Sr3CaZn4O8 (Pm)

This crystal was built from SrZnO2 (Pnma) by replacing 25% of the Sr by Ca in an ordered pattern.

VASP relaxed the cell in r2SCAN, with PBE PAW potentials (O, Ca_sv, Zn, Sr_sv), a 520 eV cutoff, Gaussian smearing of 0.02 eV. That geometry also served for the hybrid HSE06 (VASP). A copy was also relaxed with PBEsol (VASP).

Computing times, on virtual CPUs of a shared Intel Xeon server
Method | k-points | One run
r2SCAN (VASP) | 5×8×3 | 6.1 min on 12 CPUs
PBEsol (VASP) | 5×8×3 | 4.8 min on 2 CPUs
HSE06 (VASP) | 3×5×2 | 15 min on 16 CPUs
One run is the wall time to compute the 16-atom cell from scratch, at fixed geometry with those k-points, plus any analysis of its bands, orbitals and charges, which differs between methods.

The crystal is monoclinic (Pm). Its primitive cell in POSCAR format:
Sr3CaZn4O8
1.0
5.7954 0 -0.0461
0 3.3054 0
-0.0891 0 11.214
O Zn Ca Sr
8 4 1 3
Direct
0.5623 0.25 0.244
0.4427 0.75 0.7527
0.9306 0.75 0.7343
0.0583 0.25 0.2611
0.7612 0.25 0.9583
0.2414 0.75 0.0393
0.7439 0.75 0.471
0.2708 0.25 0.5389
0.812 0.25 0.3784
0.1853 0.75 0.6243
0.6973 0.75 0.8672
0.3027 0.25 0.1308
0.667 0.25 0.6341
0.3263 0.75 0.3689
0.8156 0.75 0.1326
0.1828 0.25 0.8642

Property | Method and value
Band gap (eV) | r2SCAN gives 2.76, HSE06 gives 3.83, PBEsol gives 2.17
Formation energy (eV/atom) | r2SCAN gives −2.360, PBEsol gives −2.187
Volume per atom (Å³) | r2SCAN gives 13.43, PBEsol gives 13.19
Harmonic-mean electron mass (m_e) | r2SCAN gives 0.342, PBEsol gives 0.313

In r2SCAN the gap is direct; the valence edge is mainly O p and Zn d; the conduction edge is mainly Zn s and O s.

At 0 K, the machine-learned potential MACE-MPA-0 finds no imaginary vibration in a supercell of 32 atoms. Its r2SCAN energy of mixing from SrZnO2 and CaZnO2 in the Pnma structure is +10 meV/atom.